Relaxed structures: MgSc5N6

Films of MgSc5N6 with (010) faces were cut to different thicknesses. Each has the bulk's composition, and bare surfaces. Indices refer to the conventional cell of the ordered crystal (C2/m). On the cubic axes of the simpler crystal in which Mg and Sc aren't told apart, (010) is of the type {110}. The in-plane lattice was held at the bulk's, and all atoms relaxed.

MgSc5N6 (C2/m), relaxed in PBEsol:
{"group": "C2/m", "cell": {"a": 5.461, "b": 9.455, "c": 5.459, "beta": 109.52}, "sites": [["Mg", "2a", 0, 0, 0], ["N", "4i", 0.2447, 0.5, 0.2552], ["N", "8j", 0.2457, 0.3298, 0.748], ["Sc", "2d", 0, 0.5, 0.5], ["Sc", "4g", 0, 0.3328, 0], ["Sc", "4h", 0, 0.1657, 0.5]]}

MgSc5N6 (C2/m), relaxed in r2SCAN+rVV10:
{"group": "C2/m", "cell": {"a": 5.484, "b": 9.495, "c": 5.482, "beta": 109.51}, "sites": [["Mg", "2a", 0, 0, 0], ["N", "4i", 0.2454, 0.5, 0.2545], ["N", "8j", 0.2463, 0.3303, 0.7483], ["Sc", "2d", 0, 0.5, 0.5], ["Sc", "4g", 0, 0.3329, 0], ["Sc", "4h", 0, 0.1656, 0.5]]}

The (010) surface of MgSc5N6 (C2/m), 4.7 Å film, relaxed in r2SCAN:
12
Lattice="5.4927 0.0012 0 -1.836 5.179 0 0 0 16.2187" pbc="T T F"
N 3.643 1.271 6.549
N 0.013 3.909 6.549
Sc 0 0 6.631
Sc 1.828 2.59 6.631
Sc 2.746 0.001 8.109
N 0.927 1.286 8.109
Mg -0.918 2.59 8.109
N 2.73 3.894 8.109
Sc 0 0 9.588
Sc 1.828 2.59 9.588
N 3.643 1.271 9.67
N 0.013 3.909 9.67

The (010) surface of MgSc5N6 (C2/m), 4.7 Å film, relaxed in PBEsol:
12
Lattice="5.4588 0.0006 0 -1.8252 5.1475 0 0 0 16.2187" pbc="T T F"
Sc 0 0 6.637
N 3.617 1.258 6.551
Sc 1.817 2.574 6.637
N 0.017 3.89 6.551
Sc 2.729 0 8.109
N 0.923 1.277 8.109
Mg -0.913 2.574 8.109
N 2.71 3.872 8.109
Sc 0 0 9.582
Sc 1.817 2.574 9.581
N 3.617 1.258 9.667
N 0.017 3.89 9.667

The (010) surface of MgSc5N6 (C2/m), 4.7 Å film, relaxed in r2SCAN+rVV10:
12
Lattice="5.4817 0.0013 0 -1.8322 5.1687 0 0 0 16.2187" pbc="T T F"
N 3.636 1.269 6.549
N 0.013 3.901 6.549
Sc 0 0 6.63
Sc 1.825 2.585 6.63
Sc 2.741 0.001 8.109
N 0.924 1.284 8.109
Mg -0.916 2.584 8.109
N 2.725 3.886 8.109
Sc 0 0 9.589
Sc 1.825 2.585 9.588
N 3.636 1.269 9.669
N 0.013 3.901 9.669

The (010) surface of MgSc5N6 (C2/m), 14.2 Å film, relaxed in r2SCAN:
36
Lattice="5.4927 0.0012 0 -1.836 5.179 0 0 0 25.6759" pbc="T T F"
N 3.636 1.26 6.507
N 0.021 3.92 6.507
Sc 0 0 6.638
Sc 1.828 2.59 6.631
N 0.929 1.287 7.985
N 2.728 3.893 7.985
Sc 2.746 0.001 8.067
Mg -0.918 2.59 8.09
Sc 0 0 9.74
N 3.657 1.273 9.691
Sc 1.828 2.59 9.714
N 0 3.907 9.691
N 0.918 1.315 11.2
N 2.738 3.866 11.2
Sc 2.746 0.001 11.263
Sc -0.918 2.59 11.257
Mg 0 0 12.838
N 3.628 1.324 12.838
Sc 1.828 2.59 12.838
N 0.029 3.856 12.838
Sc 2.746 0.001 14.413
Sc -0.918 2.59 14.419
N 0.918 1.315 14.476
N 2.738 3.866 14.476
Sc 0 0 15.936
N 3.657 1.273 15.984
Sc 1.828 2.59 15.962
N 0 3.907 15.984
Sc 2.746 0.001 17.609
Mg -0.918 2.59 17.585
N 0.929 1.287 17.691
N 2.728 3.893 17.691
Sc 0 0 19.038
Sc 1.828 2.59 19.045
N 3.636 1.26 19.169
N 0.021 3.92 19.169

The (010) surface of MgSc5N6 (C2/m), 14.2 Å film, relaxed in PBEsol:
36
Lattice="5.4588 0.0006 0 -1.8252 5.1475 0 0 0 25.6759" pbc="T T F"
N 3.614 1.253 6.553
N 0.02 3.896 6.553
Sc 0 0 6.672
Sc 1.817 2.574 6.666
N 0.927 1.276 8.019
N 2.706 3.872 8.019
Sc 2.729 0 8.093
Mg -0.913 2.574 8.113
N 3.634 1.262 9.718
Sc 1.817 2.574 9.73
N 0 3.886 9.718
Sc 0 0 9.754
N 0.913 1.309 11.207
N 2.72 3.839 11.207
Sc 2.729 0 11.272
Sc -0.913 2.574 11.265
Mg 0 0 12.838
N 3.601 1.319 12.838
Sc 1.817 2.574 12.838
N 0.032 3.829 12.838
Sc 2.729 0 14.404
Sc -0.913 2.574 14.411
N 0.913 1.309 14.469
N 2.72 3.839 14.469
Sc 0 0 15.922
Sc 1.817 2.574 15.946
N 3.634 1.262 15.958
N 0 3.886 15.958
Sc 2.729 0 17.583
Mg -0.913 2.574 17.563
N 0.927 1.276 17.657
N 2.706 3.872 17.657
Sc 0 0 19.004
Sc 1.817 2.574 19.009
N 3.614 1.253 19.123
N 0.02 3.896 19.123

The (010) surface of MgSc5N6 (C2/m), 14.2 Å film, relaxed in r2SCAN+rVV10:
36
Lattice="5.4817 0.0013 0 -1.8322 5.1687 0 0 0 25.6759" pbc="T T F"
N 3.629 1.258 6.514
N 0.02 3.912 6.514
Sc 0 0 6.644
Sc 1.825 2.585 6.638
N 0.926 1.285 7.995
N 2.723 3.885 7.995
Sc 2.741 0.001 8.078
Mg -0.916 2.584 8.101
Sc 0 0 9.743
N 3.649 1.271 9.696
Sc 1.825 2.585 9.718
N 0 3.899 9.696
N 0.916 1.312 11.204
N 2.733 3.858 11.204
Sc 2.741 0.001 11.267
Sc -0.916 2.584 11.26
Mg 0 0 12.838
N 3.622 1.32 12.838
Sc 1.825 2.585 12.838
N 0.028 3.85 12.838
Sc 2.741 0.001 14.409
Sc -0.916 2.584 14.415
N 0.916 1.312 14.472
N 2.733 3.858 14.472
Sc 0 0 15.933
N 3.649 1.271 15.98
Sc 1.825 2.585 15.958
N 0 3.899 15.98
Sc 2.741 0.001 17.598
Mg -0.916 2.584 17.575
N 0.926 1.285 17.681
N 2.723 3.885 17.681
Sc 0 0 19.032
Sc 1.825 2.585 19.038
N 3.629 1.258 19.161
N 0.02 3.912 19.161
